Magnetic moments of SrFe2F8 (I422)

The starting structure is that of CaCu2F8 (I422), with Cu replaced by Fe, and Ca replaced by Sr.

VASP relaxed the atoms and the lattice in PBE+U, with PBE PAW potentials (F, Fe_pv, Sr_sv), a 520 eV cutoff, Gaussian smearing of 0.05 eV, U = 5.3 eV on Fe d and 6×6×6 k-points along the computed cell's own vectors. r2SCAN was run once at that geometry, with no U, from the same starting spins. The spins are collinear and spin–orbit coupling is left out, so no moment has an orbital part. An atom's moment is the part within a sphere round it, so the atoms' moments needn't add up to the cell's. In a test, such moments on V to Ni lay typically 0.2 to 0.4 μB from measured ordered moments. In a test, a search of spin orders like the one below ended with antiparallel spins for three in four known antiferromagnets, and with parallel ones for seven in eight ferromagnets.

Computing times, on virtual CPUs of a shared server
Method | k-points | Work | Runs | Total CPU time
PBE+U (VASP) | 6×6×6 | 1 cell of 11 atoms, relaxed | 9 | 3.6 h
r2SCAN (VASP) | 6×6×6 | 1 cell of 11 atoms, fixed geometry | 1 | 1.9 h
A total includes any relaxation, mostly from another method's geometry, and further runs for band edges, spin states, other properties or references, whose cells and meshes can differ.

A machine-learned potential finds that the relaxed structure, once disturbed, distorts and gains about 111 meV per atom or more. The PBE+U formation energy is against the pure elements, each relaxed by the same method but with no U on Fe. It includes the fitted corrections of Wang et al. (2021) that the Materials Project uses: −0.462 eV for each F and −2.256 eV for each Fe. In a test on known compounds, such values lay typically 0.05 eV per atom from measured enthalpies, and over 0.18 in one case of ten. It doesn't show whether the crystal is stable against other compounds.

The crystal is tetragonal (I422). Its 11-atom cell in JSON:
{"lattice_angstrom": [[-2.6467, 2.6467, 5.8444], [2.6467, -2.6467, 5.8444], [2.6467, 2.6467, -5.8444]], "species": ["F", "F", "F", "F", "F", "F", "F", "F", "Fe", "Fe", "Sr"], "fractional": [[0.6724, 0.1619, 0.1196], [0.4472, 0.9577, 0.1196], [0.8381, 0.3276, 0.8804], [0.3276, 0.4472, 0.4895], [0.0423, 0.5528, 0.8804], [0.5528, 0.6724, 0.5105], [0.1619, 0.0423, 0.4895], [0.9577, 0.8381, 0.5105], [0.75, 0.25, 0.5], [0.25, 0.75, 0.5], [0.0, 0.0, 0.0]]}

Spin moments in μB, in the same order of atoms:
PBE+U: 0.09 0.09 0.09 −0.09 0.09 −0.09 −0.09 −0.09 4.41 −4.41 0.00
r2SCAN: 0.11 0.11 0.11 −0.11 0.11 −0.11 −0.11 −0.11 4.26 −4.26 0.00

Net spin moment of the 11-atom cell: PBE+U gives 0.00 μB, r2SCAN gives 0.00 μB
Formation energy: PBE+U gives −2.921 eV/atom
Volume: PBE+U gives 14.89 Å³ per atom

In PBE+U the state given has antiparallel spins that cancel, and a gap at the computed k-points. Its spins started with sizes of 5 μB on Fe. The crystal was first relaxed from a start with parallel spins, and two other patterns of signs were then tried at that geometry. The lower lay 10 meV per atom of Fe below the first state, so it was relaxed in its turn and is the one given. The first had parallel spins, with a net moment of 10.00 μB for this cell. So small a difference leaves the true order open. The relaxation kept the symmetry of the atoms and their starting spins. Any distortions of under 0.02 Å were then averaged out.